Relaxed structures: Mg4ZnSSe4

In Mg4ZnSSe4, a fraction x of the Se atoms was replaced by Te. Every composition used one cell of 10 atoms with 4 of these sites, and the atoms and the lattice relaxed.

Mg4ZnSSe4 (P1), relaxed in r2SCAN (VASP):
10
Lattice="1.1989 2.6648 -6.5051 1.1704 2.6609 6.4983 4.7708 -5.3247 0.0087" pbc="T T T"
S 3.549 -0.041 -3.306
Mg 2.424 2.038 -2.63
Se 4.761 -3.719 -1.962
Mg 3.563 -1.539 -1.352
Se 3.567 3.139 -0.605
Mg 0.014 0.002 0.021
Se 4.716 -0.453 0.671
Zn 3.601 1.64 1.356
Se 1.269 1.09 1.969
Mg 4.671 -2.15 2.596

Mg4ZnSSe4 (P1), relaxed in r2SCAN+rVV10 (VASP):
10
Lattice="1.1961 2.6567 -6.4885 1.1658 2.6534 6.4816 4.7579 -5.3099 0.0078" pbc="T T T"
S 3.538 -0.042 -3.299
Mg 2.418 2.031 -2.624
Se 4.748 -3.708 -1.958
Mg 3.553 -1.533 -1.35
Se 3.557 3.129 -0.603
Mg 0.015 0.002 0.021
Se 4.703 -0.453 0.669
Zn 3.59 1.632 1.352
Se 1.266 1.088 1.965
Mg 4.657 -2.145 2.588

Mg4ZnSTeSe3 (P1), relaxed in PBEsol (VASP):
10
Lattice="1.214 2.7054 -6.5958 1.1848 2.6959 6.5866 4.8494 -5.4087 0.011" pbc="T T T"
S 3.579 -0.04 -3.394
Mg 2.604 2.112 -2.696
Te 4.837 -3.775 -1.983
Mg 3.557 -1.418 -1.347
Se 3.64 3.163 -0.575
Mg 2.394 5.29 0.125
Se 4.752 -0.442 0.707
Zn 3.654 1.658 1.375
Se 1.328 1.098 1.972
Mg 4.679 -2.276 2.519

Mg4ZnSTeSe3 (P1), relaxed in r2SCAN+rVV10 (VASP):
10
Lattice="1.2123 2.7002 -6.5949 1.185 2.6941 6.5874 4.845 -5.4011 0.0103" pbc="T T T"
S 3.581 -0.035 -3.386
Mg 2.601 2.112 -2.692
Te 4.833 -3.772 -1.984
Mg 3.556 -1.419 -1.347
Se 3.637 3.168 -0.581
Mg 2.389 5.284 0.126
Se 4.751 -0.451 0.704
Zn 3.651 1.658 1.374
Se 1.317 1.091 1.974
Mg 4.679 -2.272 2.521

Mg4ZnSTeSe3 (P1), relaxed in HSE06 (VASP):
10
Lattice="1.2164 2.7102 -6.624 1.1908 2.7047 6.617 4.8666 -5.4225 0.0108" pbc="T T T"
S 3.6 -0.031 -3.393
Mg 2.607 2.121 -2.703
Te 4.855 -3.787 -1.992
Mg 3.576 -1.429 -1.353
Se 3.654 3.185 -0.59
Mg 2.4 5.307 0.121
Se 4.777 -0.462 0.706
Zn 3.664 1.662 1.38
Se 1.312 1.093 1.984
Mg 4.701 -2.278 2.54

Mg4ZnSTe2Se2 (P1), relaxed in PBEsol (VASP):
10
Lattice="1.2279 2.7597 -6.7392 1.196 2.7309 6.7215 4.9016 -5.4987 0.0181" pbc="T T T"
Mg 6.076 -2.702 -6.555
S 3.647 -0.069 -3.482
Mg 2.563 2.057 -2.88
Te 4.862 -3.829 -2.042
Mg 3.736 -1.383 -1.396
Te 3.664 3.209 -0.599
Se 4.814 -0.467 0.766
Zn 3.684 1.605 1.476
Se 1.321 1.123 2.048
Mg 4.736 -2.312 2.581

Mg4ZnSTe2Se2 (P1), relaxed in r2SCAN+rVV10 (VASP):
10
Lattice="1.2265 2.7552 -6.7345 1.1992 2.7315 6.7197 4.9033 -5.494 0.0178" pbc="T T T"
Mg 6.069 -2.7 -6.549
S 3.653 -0.065 -3.473
Mg 2.566 2.056 -2.874
Te 4.869 -3.83 -2.041
Mg 3.744 -1.388 -1.395
Te 3.668 3.22 -0.604
Se 4.819 -0.475 0.765
Zn 3.679 1.607 1.472
Se 1.309 1.117 2.048
Mg 4.741 -2.308 2.585

Mg4ZnSTe2Se2 (P1), relaxed in HSE06 (VASP):
10
Lattice="1.233 2.7622 -6.7632 1.2036 2.7438 6.7502 4.9238 -5.5127 0.0149" pbc="T T T"
Mg 6.097 -2.714 -6.588
S 3.673 -0.057 -3.48
Mg 2.572 2.068 -2.882
Te 4.89 -3.843 -2.053
Mg 3.757 -1.398 -1.404
Te 3.685 3.234 -0.61
Se 4.844 -0.484 0.761
Zn 3.698 1.609 1.483
Se 1.305 1.119 2.054
Mg 4.763 -2.311 2.6

Mg4ZnSTe3Se (P1), relaxed in PBEsol (VASP):
10
Lattice="1.2683 2.7955 -6.7552 1.2171 2.7942 6.7454 5.0394 -5.604 0" pbc="T T T"
S 3.701 -0.03 -3.438
Mg 2.677 2.08 -2.654
Te 5.037 -3.898 -2.045
Mg 3.631 -1.568 -1.497
Se 3.799 3.264 -0.632
Mg 2.562 5.433 -0.012
Te 4.93 -0.437 0.68
Zn 3.857 1.858 1.405
Te 1.398 1.153 2.054
Mg 4.768 -2.329 2.709

Mg4ZnSTe3Se (P1), relaxed in r2SCAN+rVV10 (VASP):
10
Lattice="1.2679 2.7923 -6.7664 1.217 2.7939 6.7579 5.0349 -5.599 -0.0011" pbc="T T T"
S 3.703 -0.025 -3.436
Mg 2.676 2.081 -2.654
Te 5.033 -3.896 -2.048
Mg 3.629 -1.568 -1.501
Se 3.798 3.272 -0.641
Mg 2.561 5.431 -0.012
Te 4.93 -0.448 0.677
Zn 3.854 1.857 1.405
Te 1.386 1.147 2.059
Mg 4.766 -2.324 2.718

Mg4ZnSTe3Se (P1), relaxed in HSE06 (VASP):
10
Lattice="1.2674 2.8015 -6.8 1.2253 2.8016 6.7924 5.0552 -5.6179 0.0029" pbc="T T T"
S 3.72 -0.022 -3.443
Mg 2.681 2.091 -2.668
Te 5.051 -3.912 -2.055
Mg 3.649 -1.574 -1.503
Se 3.811 3.286 -0.649
Mg 2.566 5.451 -0.015
Te 4.952 -0.46 0.685
Zn 3.867 1.861 1.414
Te 1.381 1.145 2.068
Mg 4.791 -2.331 2.739

Mg4ZnSTe4 (P1), relaxed in PBEsol (VASP):
10
Lattice="1.2836 2.8539 -6.9091 1.228 2.8227 6.8862 5.0958 -5.6927 0.0111" pbc="T T T"
S 3.776 -0.054 -3.53
Mg 2.637 2.028 -2.843
Te 5.068 -3.951 -2.111
Mg 3.805 -1.537 -1.549
Te 3.82 3.31 -0.653
Mg 0.028 0.004 0.031
Te 4.995 -0.469 0.738
Zn 3.894 1.8 1.508
Te 1.398 1.173 2.135
Mg 4.827 -2.369 2.772

Mg4ZnSTe4 (P1), relaxed in r2SCAN+rVV10 (VASP):
10
Lattice="1.2825 2.8501 -6.9175 1.2312 2.8255 6.898 5.0961 -5.6898 0.01" pbc="T T T"
S 3.781 -0.048 -3.525
Mg 2.639 2.03 -2.84
Te 5.07 -3.951 -2.116
Mg 3.809 -1.538 -1.553
Te 3.824 3.318 -0.657
Mg 0.025 0.005 0.027
Te 5 -0.478 0.736
Zn 3.893 1.798 1.515
Te 1.385 1.168 2.137
Mg 4.831 -2.363 2.78

Mg4ZnSTe4 (P1), relaxed in HSE06 (VASP):
10
Lattice="1.2855 2.8578 -6.95 1.2378 2.8363 6.9325 5.1157 -5.7085 0.0101" pbc="T T T"
S 3.798 -0.044 -3.534
Mg 2.647 2.041 -2.851
Te 5.091 -3.968 -2.124
Mg 3.827 -1.547 -1.558
Te 3.84 3.336 -0.666
Mg 0.021 0.005 0.026
Te 5.021 -0.487 0.739
Zn 3.907 1.806 1.52
Te 1.38 1.168 2.145
Mg 4.855 -2.369 2.799
